Relaxed structures: La2Rh4InSn3

One point defect at a time was put into La2Rh4InSn3: Rh interstitial; In interstitial. The perfect cell has 30 atoms. Its lattice was held, and the atoms relaxed.

La2Rh4InSn3 (P-4m2), relaxed in PBEsol:
{"group": "P-4m2", "cell": {"a": 4.433, "c": 10.845}, "sites": [["In", "1c", 0.5, 0.5, 0.5], ["La", "2g", 0, 0.5, 0.7517], ["Rh", "1a", 0, 0, 0], ["Rh", "1b", 0.5, 0.5, 0], ["Rh", "2g", 0, 0.5, 0.3637], ["Sn", "1d", 0, 0, 0.5], ["Sn", "2g", 0, 0.5, 0.1275]]}

A neutral Rh interstitial in La2Rh4InSn3 (P-4m2), 30-atom cell, relaxed in PBEsol:
31
Lattice="4.4327 4.4327 0 4.4327 -8.8653 0 0 0 -10.8452" pbc="T T T"
Rh 2.374 -2.317 -10.796
Rh 6.612 -2.113 -10.824
Rh 4.633 -0.108 -10.795
Sn 6.651 -4.436 -9.614
Sn 2.349 -0.065 -9.525
Sn 2.391 -4.416 -9.216
La 4.526 -6.926 -8.387
La 4.493 2.212 -8.277
La 4.48 -1.925 -8.041
Rh 4.77 -4.444 -7.751
Rh 7.477 -4.45 -7.106
Rh 1.92 0.005 -6.934
Rh 6.593 -0.045 -6.63
In 6.612 -6.499 -5.588
Sn 4.23 0.148 -5.525
In 6.826 -2.383 -5.423
In 2.149 -2.176 -5.294
Sn 4.445 -4.34 -5.184
Sn 0.122 -0.023 -5.011
Rh 4.561 -1.967 -4.074
Rh 4.606 -6.564 -3.842
Rh 4.235 2.107 -3.807
La 6.651 -0.071 -2.737
La 6.718 -4.526 -2.491
La 2.286 0.044 -2.513
Sn 4.466 -2.255 -1.512
Sn 4.407 -6.618 -1.301
Sn 4.606 2.132 -1.285
Rh 2.292 2.151 -0.057
Rh 4.412 -4.371 -0.01
Rh 0.085 -0.033 -0.028

A neutral In interstitial in La2Rh4InSn3 (P-4m2), 30-atom cell, relaxed in PBEsol:
31
Lattice="4.4327 4.4327 0 4.4327 -8.8653 0 0 0 -10.8452" pbc="T T T"
Rh 4.282 -4.349 -10.807
Rh 2.118 -2.074 -10.755
Rh 6.606 -2.065 -10.793
Rh 0.101 0.032 -10.803
Sn 6.629 -4.411 -9.728
Sn 6.516 0.143 -9.411
Sn 2.271 0.099 -9.347
La 4.129 -6.453 -8.255
Rh 6.668 -6.504 -8.067
La 4.339 -2.117 -8.133
La 4.784 2.346 -7.884
In 6.612 -4.167 -6.92
Rh 2.332 -4.322 -6.848
Rh 2.133 -0.079 -6.733
Sn 4.466 -0.002 -5.453
In 6.577 -6.612 -5.361
Sn 4.38 -4.28 -5.158
In 2.305 -2.192 -5.158
In 6.682 -2.012 -5.228
Sn 4.455 -8.776 -5.118
Rh 4.385 2.153 -4.011
Rh 4.44 -6.511 -3.8
Rh 4.535 -2.042 -3.741
La 6.574 -4.348 -2.565
La 2.306 0.169 -2.64
La 6.604 0.05 -2.505
Sn 4.483 2.381 -1.489
Sn 4.429 -6.612 -1.279
Sn 4.332 -2.095 -1.228
Rh 2.301 2.184 -0.086
Rh 4.389 0.193 -0.02
